Orthorhombic Ba4Sr6NiPd from first principles

This crystal was derived from Ba2Sr3Pd (Immm) by making a 1 + 1 superlattice of Pd and Pt (001) planes (on the ordered crystal's own axes), then replacing Pt by Ni.

GPAW relaxed the cell in PBEsol, with GPAW's PBE PAW data sets, plane waves to 650 eV, Gaussian smearing of 0.1 eV. A copy was also relaxed with the machine-learned potential MACE-MPA-0.

Computing times, on virtual CPUs of a shared Intel Xeon server
Method | k-points | One run
PBEsol (GPAW) | 7×5×2 | 5.6 min on 8 CPUs
MACE-MPA-0 | n/a | under 1 s on 1 CPU
PBEsol+DMFT (w2dynamics) | 8×6×2 | not given
One run is the wall time to compute the 12-atom cell from scratch, at fixed geometry with those k-points, plus any analysis of its bands, orbitals and charges, which differs between methods. DMFT's k-points and times are for primitive cells, which can have fewer atoms, and one run covers its bands and all the iterations of its loop.

The properties listed below are for a state with no moment on Ni. The density of states is a broadened average over interpolated bands, and can be 20% or more from the value at the Fermi level itself.

The crystal is orthorhombic (Pmmm). Its primitive cell in fractional coordinates:
a, b, c = 4.371, 5.895, 21.776 Å; α, β, γ = 90°, 90°, 90°
Sr 0 0 0
Sr 0.5 0.5 0.5
Sr 0 0 0.5945
Sr 0.5 0.5 0.09
Sr 0.5 0.5 0.91
Sr 0 0 0.4055
Ni 0 0.5 0
Pd 0.5 0 0.5
Ba 0 0 0.8051
Ba 0.5 0.5 0.3026
Ba 0.5 0.5 0.6974
Ba 0 0 0.1949

Formation energy (eV/atom): PBEsol gives −0.082, MACE-MPA-0 gives −0.113
Volume per atom (Å³): PBEsol gives 46.76, MACE-MPA-0 gives 49.41
Bulk modulus (GPa): MACE-MPA-0 gives 14
Density of states within 0.4 eV of E_F (states/eV per atom): PBEsol gives 1.04

It has no band gap in PBEsol. Dynamical mean-field theory (PBEsol+DMFT in w2dynamics; U = 8.5 eV and J = 0.93 eV on Ni d) describes the paramagnet at 600 K. Such results depend on U and J. The paramagnet is a Fermi liquid. It has a mass enhancement of 1.0 and no large unscreened d moment.

At 0 K, MACE-MPA-0 finds no imaginary vibration in a supercell of 48 atoms.